Crystal record: EuPt2NiGe2 (P63/mmc)

The starting structure is that of SrNi3Ge2 (P63/mmc), with Sr replaced by Eu, and the Ni on one of its sites replaced by Pt.

Method
VASP relaxed the atoms and the lattice in PBE+U, with PBE PAW potentials (Ni_pv, Ge_d, Eu, Pt), a 520 eV cutoff, Gaussian smearing of 0.1 eV, U = 6 eV on Eu f and 7×7×2 k-points along the computed cell's own vectors. The spins are collinear and spin–orbit coupling is left out, so no moment has an orbital part. An atom's moment is the part within a sphere round it, so the atoms' moments needn't add up to the cell's. In a test, a search of spin orders like the one below ended with antiparallel spins for three in four known antiferromagnets, and with parallel ones for seven in eight ferromagnets.

Computing times, on virtual CPUs of a shared Intel Xeon server
Method | k-points | Work | Runs | Total CPU time
PBE+U (VASP) | 7×7×2 | 1 cell of 12 atoms, relaxed | 7 | 46 h
A total includes any relaxation, mostly from another method's geometry, and further runs for band edges, spin states, other properties or references, whose cells and meshes can differ.

The PBE+U formation energy is against the pure elements, each relaxed by the same method, and has no fitted corrections. In a test on known compounds, such values lay typically 0.05 eV per atom from measured enthalpies, and over 0.18 in one case of ten. It doesn't show whether the crystal is stable against other compounds.

Results
Net spin moment of the 12-atom cell: PBE+U gives 14.22 μB
Formation energy: PBE+U gives −0.633 eV/atom
Volume: PBE+U gives 18.72 Å³ per atom

In PBE+U the state given has parallel spins, and no gap or one of under 0.1 eV. Its spins started with sizes of 1.5 μB on Ni and 7 μB on Eu. The crystal was first relaxed from a start with the spin of Eu opposed to those of the 3d metals, and two other patterns of signs were then tried at that geometry. The first state is the one given. The nearest other had antiparallel spins that cancel, and lay within 1 meV per atom of Eu of it, above or below. So small a difference leaves the true order open. The relaxation kept the symmetry of the atoms and their starting spins. Any distortions of under 0.02 Å were then averaged out.

Structure
The crystal is hexagonal (P63/mmc). Its 12-atom cell in POSCAR format:
EuPt2NiGe2
1.0
4.2764 0 0
-2.1382 3.7035 0
0 0 14.1842
Ni Ge Eu Pt
2 4 2 4
Direct
0 0 0.5
0 0 0
0.3333 0.6667 0.5985
0.6667 0.3333 0.4015
0.6667 0.3333 0.0985
0.3333 0.6667 0.9015
0 0 0.75
0 0 0.25
0.3333 0.6667 0.4139
0.6667 0.3333 0.9139
0.3333 0.6667 0.0861
0.6667 0.3333 0.5861

Spin moments in μB, in the same order of atoms:
PBE+U: 0.02 0.02 0.00 0.00 0.00 0.00 6.71 6.71 0.00 0.00 0.00 0.00